Tetragonal Ta5Nb5Si6 from first principles

The starting structure is that of Ta5Si3 (I4/mcm), with half of the Ta replaced by Nb in one ordered arrangement.

VASP relaxed the cell in PBE, with PBE PAW potentials (Si, Nb_sv, Ta_pv), a 450 eV cutoff, Gaussian smearing of 0.1 eV. A copy was also relaxed with the machine-learned potential MACE-MPA-0.

Computing times, on virtual CPUs of a shared server
Method | k-points | One run
PBE (VASP) | 7×7×7 | 3.9 min on 16 CPUs
MACE-MPA-0 | n/a | under 1 s on 1 CPU
One run is the wall time to compute the 16-atom cell from scratch, at fixed geometry with those k-points, plus any analysis of its bands, orbitals and charges, which differs between methods.

The density of states is a broadened average over interpolated bands, and can be 20% or more from the value at the Fermi level itself. The k-mesh alone can make changes of about 3% in the density of states, so its trend here is hardly resolved.

The crystal is tetragonal (I-4). Its primitive cell in extended XYZ format, in Å:
16
Lattice="3.288 -3.288 5.9616 -3.288 3.288 5.9616 -3.288 -3.288 -5.9616" pbc="T T T"
Si -4.143 -0.851 0.001
Si -2.437 -0.855 5.96
Si -0.851 -2.433 -0.001
Si 0.855 -2.437 5.963
Si 0 0 8.946
Si 0 0 2.977
Nb -1.094 -4.377 -1.774
Nb -2.194 1.089 4.187
Nb -1.089 -2.194 7.736
Nb -2.199 -1.094 1.774
Nb 0 0 0
Ta -2.208 -1.085 -1.794
Ta -2.203 1.08 7.755
Ta -1.08 -2.203 4.168
Ta -1.085 -4.368 1.794
Ta 0 0 5.962

Formation energy (eV/atom): PBE gives −0.653, MACE-MPA-0 gives −0.665
Volume per atom (Å³): PBE gives 16.11, MACE-MPA-0 gives 15.98
Bulk modulus (GPa): MACE-MPA-0 gives 259
Density of states within 0.4 eV of E_F (states/eV per atom): PBE gives 0.40

It has no band gap in PBE, and the states at the Fermi level are mainly Nb d and Ta d.

At 0 K, MACE-MPA-0 finds no imaginary vibration at the zone centre.